Relaxed structures: SnO2

A uniaxial stress strained SnO2 along [100]. Positive strain is tensile. The atoms and the rest of the lattice relaxed, so that the only stress is the imposed one.

SnO2 (P42/mnm), -2% uniaxial strain along [100], relaxed in PBEsol (VASP):
{"group": "Pnnm", "cell": {"a": 4.678, "b": 4.835, "c": 3.224}, "sites": [["O", "4g", 0.2004, 0.8126, 0.5], ["Sn", "2a", 0, 0, 0]]}

SnO2 (P42/mnm), -1% uniaxial strain along [100], relaxed in PBEsol (VASP):
{"group": "Pnnm", "cell": {"a": 4.725, "b": 4.805, "c": 3.22}, "sites": [["O", "4g", 0.1974, 0.8099, 0.5], ["Sn", "2a", 0, 0, 0]]}

SnO2 (P42/mnm), +1% uniaxial strain along [100], relaxed in PBEsol (VASP):
{"group": "Pnnm", "cell": {"a": 4.744, "b": 4.821, "c": 3.212}, "sites": [["O", "4g", 0.1961, 0.8085, 0.5], ["Sn", "2a", 0, 0, 0]]}

SnO2 (P42/mnm), +2% uniaxial strain along [100], relaxed in PBEsol (VASP):
{"group": "Pnnm", "cell": {"a": 4.714, "b": 4.869, "c": 3.208}, "sites": [["O", "4g", 0.1984, 0.8107, 0.5], ["Sn", "2a", 0, 0, 0]]}

SnO2 (P42/mnm), +2% uniaxial strain along [100], other dimensions held, relaxed in PBEsol (VASP):
{"group": "Pnnm", "cell": {"a": 4.773, "b": 4.869, "c": 3.216}, "sites": [["O", "4g", 0.1955, 0.8086, 0.5], ["Sn", "2a", 0, 0, 0]]}
